Relaxed structures: Lu2Sn2O7

In Lu2Sn2O7, one Lu atom in 8 was replaced by Ca or Ti. All runs used one cell of 44 atoms, in which the atoms and the lattice relaxed.

Ca substituting for Lu in Lu2Sn2O7 (Fd-3m), 1 in 8, spin-polarized, relaxed in r2SCAN:
{"group": "P2/m", "cell": {"a": 7.296, "b": 7.311, "c": 10.311, "beta": 90.17}, "sites": [["Ca", "1d", 0.5, 0, 0], ["Lu", "1a", 0, 0, 0], ["Lu", "1f", 0, 0.5, 0.5], ["Lu", "1h", 0.5, 0.5, 0.5], ["Lu", "4o", 0.2512, 0.2493, 0.7514], ["O", "2m", 0.2387, 0, 0.8689], ["O", "2m", 0.2398, 0, 0.1662], ["O", "2m", 0.2505, 0, 0.588], ["O", "2n", 0.2486, 0.5, 0.3425], ["O", "2n", 0.249, 0.5, 0.9105], ["O", "2n", 0.2505, 0.5, 0.6249], ["O", "4o", 0.0339, 0.2162, 0.3757], ["O", "4o", 0.0359, 0.2874, 0.125], ["O", "4o", 0.4651, 0.2152, 0.3758], ["O", "4o", 0.4655, 0.2929, 0.1299], ["Sn", "1b", 0, 0.5, 0], ["Sn", "1c", 0, 0, 0.5], ["Sn", "1e", 0.5, 0.5, 0], ["Sn", "1g", 0.5, 0, 0.5], ["Sn", "4o", 0.2494, 0.2506, 0.2508]]}

Ca substituting for Lu in Lu2Sn2O7 (Fd-3m), 1 in 8, spin-polarized, relaxed in PBEsol:
{"group": "P2/m", "cell": {"a": 7.287, "b": 7.3, "c": 10.306, "beta": 90.15}, "sites": [["Ca", "1d", 0.5, 0, 0], ["Lu", "1a", 0, 0, 0], ["Lu", "1f", 0, 0.5, 0.5], ["Lu", "1h", 0.5, 0.5, 0.5], ["Lu", "4o", 0.251, 0.2494, 0.7514], ["O", "2m", 0.2389, 0, 0.869], ["O", "2m", 0.2395, 0, 0.1643], ["O", "2m", 0.2504, 0, 0.5899], ["O", "2n", 0.2486, 0.5, 0.3443], ["O", "2n", 0.249, 0.5, 0.9086], ["O", "2n", 0.2505, 0.5, 0.6248], ["O", "4o", 0.0322, 0.2179, 0.3757], ["O", "4o", 0.0342, 0.2857, 0.125], ["O", "4o", 0.4668, 0.2168, 0.3758], ["O", "4o", 0.4674, 0.2913, 0.13], ["Sn", "1b", 0, 0.5, 0], ["Sn", "1c", 0, 0, 0.5], ["Sn", "1e", 0.5, 0.5, 0], ["Sn", "1g", 0.5, 0, 0.5], ["Sn", "4o", 0.2495, 0.2506, 0.2507]]}

Ti substituting for Lu in Lu2Sn2O7 (Fd-3m), 1 in 8, spin-polarized, relaxed in r2SCAN:
44
Lattice="-5.1346 -5.1229 0.0374 -5.1692 5.1575 0.0038 0.0412 0.0335 -10.2845" pbc="T T T"
O -5.115 -2.896 -10.233
O -2.222 0.082 -10.213
O -5.124 2.957 -10.247
O -2.537 -2.524 -9.946
Sn -3.808 -3.807 -8.967
Lu -6.391 -1.243 -8.977
Sn -1.257 -1.236 -8.998
Lu -3.816 1.301 -9.007
O -10.259 0.072 -8
O -4.737 -2.513 -7.692
O -2.522 -0.351 -7.667
O -7.685 0.397 -7.688
O -5.497 2.66 -7.679
O -7.682 -2.519 -7.65
O -5.089 0.082 -7.342
Sn -3.826 -1.234 -6.386
Sn -6.403 1.35 -6.431
Lu -3.88 3.871 -6.448
Lu -6.357 -3.743 -6.348
O -7.782 2.541 -5.463
O -5.223 -2.073 -5.192
O -2.852 0.026 -5.102
O -7.313 0.088 -5.083
O -5.155 2.291 -5.124
O -10.125 0.176 -4.977
O -2.606 2.606 -4.789
Ti -8.669 1.166 -4.047
Sn -6.443 -1.276 -3.804
Lu -1.253 -1.213 -3.751
Sn -3.872 1.307 -3.848
O -5.178 0.037 -2.923
O -7.759 2.532 -2.658
O -7.81 -0.271 -2.605
O -4.789 2.58 -2.552
O -5.603 -2.493 -2.454
O -2.629 0.355 -2.537
O -0.154 -0.116 -2.076
Lu -3.938 -1.339 -1.33
Lu -6.469 1.316 -1.267
Sn -1.334 1.286 -1.257
Sn -3.894 3.882 -1.269
O -7.732 -2.517 -0.297
O -8.079 0.043 0.024
O -5.17 -0.008 -0.009

Ti substituting for Lu in Lu2Sn2O7 (Fd-3m), 1 in 8, spin-polarized, relaxed in PBEsol:
44
Lattice="-5.1299 -5.1165 0.0413 -5.1696 5.1561 0.0076 0.0489 0.0336 -10.2791" pbc="T T T"
O -5.109 -2.874 -10.215
O -2.24 0.088 -10.196
O -5.119 2.941 -10.243
O -2.531 -2.515 -9.964
Lu -6.376 -1.241 -8.969
Sn -1.249 -1.232 -8.994
Lu -3.816 1.312 -8.999
Sn -8.964 1.354 -8.953
O -10.244 0.077 -7.968
O -4.74 -2.512 -7.679
O -7.669 0.377 -7.685
O -5.461 2.659 -7.68
O -7.666 -2.515 -7.638
O -2.502 -0.341 -7.647
O -5.072 0.083 -7.353
Sn -3.816 -1.233 -6.375
Sn -6.387 1.353 -6.432
Lu -3.864 3.869 -6.443
Lu -6.342 -3.74 -6.346
O -7.785 2.519 -5.43
O -5.212 -2.085 -5.179
O -2.817 0.018 -5.088
O -7.323 0.089 -5.08
O -5.153 2.322 -5.119
O -10.094 0.194 -4.957
O -2.602 2.6 -4.81
Ti -8.639 1.163 -4.057
Sn -6.438 -1.279 -3.794
Sn -3.87 1.306 -3.845
Lu -1.252 -1.215 -3.742
O -5.185 0.047 -2.9
O -7.766 2.525 -2.665
O -7.826 -0.239 -2.625
O -4.804 2.583 -2.551
O -2.638 0.335 -2.526
O -5.593 -2.478 -2.429
O -0.173 -0.123 -2.078
Lu -3.937 -1.33 -1.32
Lu -6.464 1.323 -1.263
Sn -3.896 3.887 -1.268
Sn -1.344 1.287 -1.248
O -7.733 -2.505 -0.271
O -5.17 -0.003 -0.007
O -8.052 0.054 0.019
